Relaxed structures: MgCdO2

Biaxial strain was applied to MgCdO2 in the (0001) plane. Positive strain is tensile. Indices refer to the conventional cell of the ordered crystal (R-3m). The atoms and the rest of the lattice relaxed, so that the only stress is the imposed one.

MgCdO2 (R-3m), relaxed in r2SCAN (VASP):
{"group": "R-3m", "cell": {"a": 3.14, "c": 15.752}, "sites": [["Cd", "3b", 0, 0, 0.5], ["Mg", "3a", 0, 0, 0], ["O", "6c", 0, 0, 0.261]]}

MgCdO2 (R-3m), relaxed in PBEsol+D3(BJ) (VASP):
{"group": "R-3m", "cell": {"a": 3.115, "c": 15.595}, "sites": [["Cd", "3b", 0, 0, 0.5], ["Mg", "3a", 0, 0, 0], ["O", "6c", 0, 0, 0.2611]]}

MgCdO2 (R-3m), +0.8% biaxial strain in the (0001) plane, relaxed in r2SCAN (VASP):
{"group": "R-3m", "cell": {"a": 3.165, "c": 15.667}, "sites": [["Cd", "3b", 0, 0, 0.5], ["Mg", "3a", 0, 0, 0], ["O", "6c", 0, 0, 0.2609]]}

MgCdO2 (R-3m), +0.8% biaxial strain in the (0001) plane, relaxed in PBEsol (Quantum ESPRESSO):
{"group": "R-3m", "cell": {"a": 3.169, "c": 15.616}, "sites": [["Cd", "3b", 0, 0, 0.5], ["Mg", "3a", 0, 0, 0], ["O", "6c", 0, 0, 0.2605]]}

MgCdO2 (R-3m), +0.8% biaxial strain in the (0001) plane, relaxed in PBEsol+D3(BJ) (VASP):
{"group": "R-3m", "cell": {"a": 3.14, "c": 15.501}, "sites": [["Cd", "3b", 0, 0, 0.5], ["Mg", "3a", 0, 0, 0], ["O", "6c", 0, 0, 0.261]]}

MgCdO2 (R-3m), +1.6% biaxial strain in the (0001) plane, relaxed in r2SCAN (VASP):
{"group": "R-3m", "cell": {"a": 3.19, "c": 15.583}, "sites": [["Cd", "3b", 0, 0, 0.5], ["Mg", "3a", 0, 0, 0], ["O", "6c", 0, 0, 0.2607]]}

MgCdO2 (R-3m), +1.6% biaxial strain in the (0001) plane, relaxed in PBEsol (Quantum ESPRESSO):
{"group": "R-3m", "cell": {"a": 3.194, "c": 15.526}, "sites": [["Cd", "3b", 0, 0, 0.5], ["Mg", "3a", 0, 0, 0], ["O", "6c", 0, 0, 0.2603]]}

MgCdO2 (R-3m), +1.6% biaxial strain in the (0001) plane, relaxed in PBEsol+D3(BJ) (VASP):
{"group": "R-3m", "cell": {"a": 3.165, "c": 15.409}, "sites": [["Cd", "3b", 0, 0, 0.5], ["Mg", "3a", 0, 0, 0], ["O", "6c", 0, 0, 0.2608]]}

MgCdO2 (R-3m), +2.4% biaxial strain in the (0001) plane, relaxed in r2SCAN (VASP):
{"group": "R-3m", "cell": {"a": 3.216, "c": 15.498}, "sites": [["Cd", "3b", 0, 0, 0.5], ["Mg", "3a", 0, 0, 0], ["O", "6c", 0, 0, 0.2606]]}

MgCdO2 (R-3m), +2.4% biaxial strain in the (0001) plane, relaxed in PBEsol (Quantum ESPRESSO):
{"group": "R-3m", "cell": {"a": 3.219, "c": 15.435}, "sites": [["Cd", "3b", 0, 0, 0.5], ["Mg", "3a", 0, 0, 0], ["O", "6c", 0, 0, 0.2602]]}

MgCdO2 (R-3m), +2.4% biaxial strain in the (0001) plane, relaxed in PBEsol+D3(BJ) (VASP):
{"group": "R-3m", "cell": {"a": 3.19, "c": 15.316}, "sites": [["Cd", "3b", 0, 0, 0.5], ["Mg", "3a", 0, 0, 0], ["O", "6c", 0, 0, 0.2607]]}

MgCdO2 (R-3m), +2.4% biaxial strain in the (0001) plane, other dimensions held, relaxed in r2SCAN (VASP):
{"group": "R-3m", "cell": {"a": 3.216, "c": 15.752}, "sites": [["Cd", "3b", 0, 0, 0.5], ["Mg", "3a", 0, 0, 0], ["O", "6c", 0, 0, 0.2605]]}

MgCdO2 (R-3m), +2.4% biaxial strain in the (0001) plane, other dimensions held, relaxed in PBEsol (Quantum ESPRESSO):
{"group": "R-3m", "cell": {"a": 3.219, "c": 15.706}, "sites": [["Cd", "3b", 0, 0, 0.5], ["Mg", "3a", 0, 0, 0], ["O", "6c", 0, 0, 0.26]]}

MgCdO2 (R-3m), +2.4% biaxial strain in the (0001) plane, other dimensions held, relaxed in PBEsol+D3(BJ) (VASP):
{"group": "R-3m", "cell": {"a": 3.19, "c": 15.595}, "sites": [["Cd", "3b", 0, 0, 0.5], ["Mg", "3a", 0, 0, 0], ["O", "6c", 0, 0, 0.2605]]}
